Relaxed structures: HfCo2

In HfCo2, the spins of the Co atoms were started parallel, alternating in sign from one plane of Co to the next, or absent. The atoms, the lattice and the sizes of the moments relaxed in each state.

HfCo2 (Fd-3m), spins ferromagnetic, relaxed in PBE (VASP):
{"group": "Fd-3m", "origin": 2, "cell": {"a": 6.867}, "sites": [["Co", "16c", 0, 0, 0], ["Hf", "8b", 0.125, 0.125, 0.625]]}

HfCo2 (Fd-3m), spins alternating (001) planes, relaxed in PBE (VASP):
{"group": "Fd-3m", "origin": 2, "cell": {"a": 6.849}, "sites": [["Co", "16d", 0, 0, 0.5], ["Hf", "8a", 0.125, 0.125, 0.125]]}

HfCo2 (Fd-3m), no spin, relaxed in PBE (VASP):
{"group": "Fd-3m", "origin": 2, "cell": {"a": 6.85}, "sites": [["Co", "16c", 0, 0, 0], ["Hf", "8b", 0.125, 0.125, 0.625]]}
